Crystal record: Mg4Zr2Ag3AuGa4 (Pm)

Mg4Zr2Ag3AuGa4 was derived from Mg2ScAu2Ga2 (R-3m) by replacing Sc by Hf, then replacing Hf by Zr, then replacing 75% of the Au by Ag in an ordered pattern.

Method
The geometry is from r2SCAN (VASP, 450 eV cutoff) under symmetry constraints. Single-point runs followed with vdW-DF3-opt2 (Quantum ESPRESSO). Values from PBEsol (GPAW) follow a separate relaxation.

Computing times, on virtual CPUs of a shared Intel Xeon server
Method | k-points | One run
r2SCAN (VASP) | 7×4×4 | not given
PBEsol (GPAW) | 7×4×4 | 3 min on 8 CPUs
vdW-DF3-opt2 (Quantum ESPRESSO) | 7×4×4 | not given
One run is the wall time to compute the 14-atom cell from scratch, at fixed geometry with those k-points, plus any analysis of its bands, orbitals and charges, which differs between methods.

Optical values are for the mean permittivity over polarisations, from direct transitions, broadened by 0.1 eV or more, and lack excitons, local fields and phonons. They have a k-mesh of their own (10×6×6), which can leave them a few per cent off. Free electrons have Gaussian fillings of 0.2 eV here, and an assumed damping of 0.1 eV. In tests on known metals, the reflectance of orange or red light was typically 5 points off, but up to 30 in coloured ones such as copper and gold. In tests on known crystals, the index and extinction at 193 nm were typically 0.1 off, and at times 0.6. vdW-DF3-opt2 is a nonlocal van der Waals functional of the third generation, whose exchange and kernel were fitted together to molecular dimers. The density of states is a broadened average over interpolated bands, and can be 20% or more from the value at the Fermi level itself.

Properties
Property | Method and value
Formation energy (eV/atom) | r2SCAN gives −0.312, PBEsol gives −0.338
Volume per atom (Å³) | r2SCAN gives 19.04, PBEsol gives 18.72
Reflectance at 589 nm (%) | r2SCAN gives 46.5, PBEsol gives 50.7
Refractive index at 589 nm | r2SCAN gives 3.37, PBEsol gives 3.61
Extinction coefficient at 193 nm | r2SCAN gives 1.86, PBEsol gives 1.86
Density of states within 0.4 eV of E_F (states/eV per atom) | r2SCAN gives 0.41, PBEsol gives 0.43, vdW-DF3-opt2 gives 0.45

It has no band gap in r2SCAN.

Structure
The crystal is monoclinic (Pm). Its primitive cell in POSCAR format:
Mg4Zr2Ag3AuGa4
1.0
2.2012 3.8125 0
6.6041 -3.8129 -0.0045
2.2054 -1.2733 -7.9423
Mg Zr Ga Ag Au
4 2 4 3 1
Direct
0.5 0.6311 0.6071
0 0.1308 0.608
0.5 0.3671 0.3932
0 0.8688 0.3969
0 0.9945 0.0013
0.5 0.5054 0.9993
0 0.3906 0.8318
0.5 0.8915 0.8238
0 0.6068 0.1776
0.5 0.1114 0.1674
0.5 0.7547 0.2398
0 0.2539 0.2372
0.5 0.2451 0.765
0 0.7483 0.7517